Computed properties of Pb2BiSbS6 (C2/m)

This crystal was modelled from Ba2BiSbS6 (C2/m; itself made from Ba2BiSbO6 by substitution) by replacing Ba by Pb.

Method
Structure relaxed by PBE in the program GPAW. Also run on that structure: r2SCAN (VASP). Relaxed separately: the machine-learned potential PET-MAD-S 1.6.

Computing times, on virtual CPUs of a shared server
Method | k-points | One run
PBE (GPAW) | 6×6×5 | 3.1 min on 6 CPUs
r2SCAN (VASP) | 6×6×5 | not given
PET-MAD-S 1.6 | n/a | under 1 s on 1 CPU
One run is the wall time to compute the 10-atom cell from scratch, at fixed geometry with those k-points, plus any analysis of its bands, orbitals and charges, which differs between methods.

A machine-learned potential finds that this structure, once disturbed, distorts and gains at least 14 meV per atom. The density of states is a broadened average over interpolated bands, and can be 20% or more from the value at the Fermi level itself. The formation energy's elemental references include the S8 molecule.

Structure
data_Pb2BiSbS6
_symmetry_space_group_name_H-M 'C2/m'
_symmetry_Int_Tables_number 12
_cell_length_a 12.122
_cell_length_b 7.171
_cell_length_c 7.293
_cell_angle_alpha 90
_cell_angle_beta 123.2
_cell_angle_gamma 90
loop_
_atom_site_label
_atom_site_fract_x
_atom_site_fract_y
_atom_site_fract_z
S1 0.0759 0.2561 0.3366
S2 0.2702 0 0.1499
Sb1 0 0.5 0.5
Pb1 0.2466 0 0.7055
Bi1 0 0 0

Stability
At 0 K, PET-MAD-S 1.6 finds it unstable against strain.

Properties
Property | Method and value
Formation energy (eV/atom) | PBE gives −0.214, PET-MAD-S 1.6 gives −0.332
Volume per atom (Å³) | PBE gives 26.52, PET-MAD-S 1.6 gives 26.04
Density of states within 0.4 eV of E_F (states/eV per atom) | PBE gives 0.30, r2SCAN gives 0.21

It has no band gap in PBE, and the states at the Fermi level are mainly S p.